CaPtSi3 (Cmmm)

This crystal was derived from CaNiSi3 (Cmmm; itself a constructed crystal) by replacing Ni by Pt.

We optimised the atoms and lattice with plane-wave r2SCAN in our DFT code, keeping the symmetry. For comparison we relaxed it with the hybrid HSE06 (our DFT code), PBEsol (our DFT code) and the machine-learned potential PET-OMat-S.

Computing times, on virtual CPUs of a shared AMD EPYC server
Method | k-points | One run
r2SCAN (our DFT code) | 8×8×8 | 96 s on 1 CPU
r2SCAN (VASP) | 8×8×8 | not given
PBEsol (our DFT code) | 8×8×8 | 69 s on 1 CPU
r2SCAN (our DFT code, second run) | 8×8×8 | 82 s on 1 CPU
TM (VASP) | 8×8×8 | not given
HSE06 (our DFT code) | 8×8×8 | 48 s on 12 CPUs
PET-OMat-S | n/a | under 1 s on 1 CPU
One run is the wall time to compute the 10-atom cell from scratch, at fixed geometry with those k-points, plus any analysis of its bands, orbitals and charges, which differs between methods.

A machine-learned potential finds that this structure, once disturbed, distorts and gains at least 24 meV per atom. HSE06 tends to make a metal's bands too wide and its moments too large, so a GGA is often nearer to measurement. The density of states is a broadened average over interpolated bands, and can be 20% or more from the value at the Fermi level itself.

The crystal is orthorhombic (Cmmm). Its primitive cell in extended XYZ format, in Å:
10
Lattice="4.0588 0 0 0 0 4.172 2.0294 -10.8931 0" pbc="T T T"
Si 2.029 -1.164 0
Si 4.059 -9.729 0
Si 2.029 -9.737 2.086
Si 4.059 -1.156 2.086
Si 2.029 -4.788 2.086
Si 4.059 -6.105 2.086
Ca 2.029 -7.218 0
Ca 4.059 -3.675 0
Pt 2.029 -2.397 2.086
Pt 4.059 -8.496 2.086

Property | r2SCAN | HSE06 | PBEsol | PET-OMat-S
Formation energy (eV/atom) | −0.630 | −0.631 | −0.648 | −0.580
Volume per atom (Å³) | 18.45 | 18.35 | 18.13 | 18.71
Density of states at E_F (states/eV per atom) | 0.31 | 0.24 | 0.33 | n/a
Highest phonon at Γ (cm⁻¹) | n/a | n/a | 482 | 469

It has no band gap in r2SCAN. It has none in HSE06 either.

A sample of this composition has been made, with a cell that fits I4mm (Eguchi et al., 2011).

At 0 K, PBEsol finds it unstable, with imaginary vibration at the zone centre (down to 93i cm⁻¹).